Crystal record: Mg3SbAs (P2/c)

This crystal was derived from Mg3Bi2 (P-3m1) by replacing Bi by Sb, then making a 2 + 2 superlattice of Sb and As (11-20) planes.

Method
PBEsol: plane-wave DFT (VASP), gave the structure
HSE06@PBE: hybrid DFT (GPAW), at the PBEsol geometry
PET-MAD-S 1.6: machine-learned potential, relaxed for itself

Computing times, on virtual CPUs of a shared server
Method | k-points | One run
PBEsol (VASP) | 3×3×3 | not given
HSE06@PBE (GPAW) | 2×2×2 | 6.6 min on 6 CPUs
PET-MAD-S 1.6 | n/a | under 1 s on 1 CPU
One run is the wall time to compute the 20-atom cell from scratch, at fixed geometry with those k-points, plus any analysis of its bands, orbitals and charges, which differs between methods.

The HSE06@PBE k-mesh misses a band edge, which was reached by a step of 0.37 eV along the PBEsol bands. In PBEsol, the conduction edge lies off the points of symmetry and was only roughly located, which at times puts the electron mass 10% or more off.

Structure
data_Mg3SbAs
_symmetry_space_group_name_H-M 'P2/c'
_symmetry_Int_Tables_number 13
_cell_length_a 6.952
_cell_length_b 8.835
_cell_length_c 7.633
_cell_angle_alpha 90
_cell_angle_beta 90.36
_cell_angle_gamma 90
loop_
_atom_site_label
_atom_site_fract_x
_atom_site_fract_y
_atom_site_fract_z
Mg1 0.3656 0.615 0.0906
Mg2 0.359 0.1382 0.0723
Mg3 0 0.3935 0.25
Mg4 0 0.1548 0.75
As1 0.2339 0.6162 0.4122
Sb1 0.2215 0.1297 0.417

Stability
At 0 K, PET-MAD-S 1.6 finds no imaginary vibration in a supercell of 40 atoms.

Properties
Band gap (eV): PBEsol gives 0.44, HSE06@PBE gives 0.98
Formation energy (eV/atom): PBEsol gives −0.478, PET-MAD-S 1.6 gives −0.617
Volume per atom (Å³): PBEsol gives 23.44, PET-MAD-S 1.6 gives 23.62
Bulk modulus (GPa): PET-MAD-S 1.6 gives 49
Harmonic-mean electron mass (m_e): PBEsol gives 0.216
Harmonic-mean hole mass (m_e): PBEsol gives 0.17

In PBEsol the gap is indirect; the valence edge is mainly Sb p and As p; the conduction edge is mainly Mg s.